Crystal record: B4Se4Cl3F (Amm2)

This crystal was built from BSF (Amm2) by replacing S by Se, then replacing 75% of the F by Cl in an ordered pattern.

Method
The geometry is from HSE06+D3 (VASP, 520 eV cutoff) under symmetry constraints. Values from r2SCAN+D3(BJ) (our DFT code) and the machine-learned potential SevenNet-l3i5+D3(BJ) follow a separate relaxation.

Computing times, on virtual CPUs of a shared AMD EPYC server
Method | k-points | One run
HSE06+D3 (VASP) | 2×2×2 | not given
r2SCAN+D3(BJ) (our DFT code) | 5×5×4 | 1.7 min on 1 CPU
r2SCAN+D4 (our DFT code) | 5×5×4 | 48 s on 1 CPU
MGGAC (VASP) | 5×5×4 | not given
RS-DDH (VASP) | 3×3×2 | not given
SevenNet-l3i5+D3(BJ) | n/a | under 1 s on 1 CPU
One run is the wall time to compute the 12-atom cell from scratch, at fixed geometry with those k-points, plus any analysis of its bands, orbitals and charges, which differs between methods. One run of RS-DDH (VASP) leaves out the run for its permittivity. Semilocal runs correct the energies, forces and stresses of HSE06+D3 (VASP) for a coarse k-mesh, and a single run's time leaves them out.

HSE06+D3 (VASP): In tests on layered crystals, this functional mostly had a layer's own lattice within 1%, but put the layers 2 to 3% too far apart. The HSE06+D3 k-mesh is coarse, which can put its gap about 0.1 eV off.

Structure
data_B4Se4Cl3F
_symmetry_space_group_name_H-M 'Amm2'
_symmetry_Int_Tables_number 38
_cell_length_a 7.407
_cell_length_b 6.372
_cell_length_c 12.953
_cell_angle_alpha 90
_cell_angle_beta 90
_cell_angle_gamma 90
loop_
_atom_site_label
_atom_site_fract_x
_atom_site_fract_y
_atom_site_fract_z
B1 0 0 0.9618
B2 0.5 0 0.7785
B3 0 0 0.4614
B4 0.5 0 0.2796
Cl1 0 0 0.5939
Cl2 0.5 0 0.4128
Cl3 0 0 0.0943
F1 0.5 0 0.8799
Se1 0 0.2504 0.3739
Se2 0.5 0.2484 0.1912

Stability
At 0 K, HSE06+D3 finds a vibration that is very soft or unstable, though r2SCAN+D3(BJ) finds no imaginary vibration at the zone centre.

Properties
Property | Method and value
Band gap (eV) | HSE06+D3 gives 2.93, r2SCAN+D3(BJ) gives 2.23
Formation energy (eV/atom) | r2SCAN+D3(BJ) gives −0.759, SevenNet-l3i5+D3(BJ) gives −0.643
Volume per atom (Å³) | HSE06+D3 gives 25.48, r2SCAN+D3(BJ) gives 23.67, SevenNet-l3i5+D3(BJ) gives 24.36
Harmonic-mean electron mass (m_e) | r2SCAN+D3(BJ) gives 0.663

In HSE06+D3 the gap is indirect; the valence edge is mainly Se p. The hybrid RS-DDH in the program VASP disagrees on the band gap, giving 3.84 eV.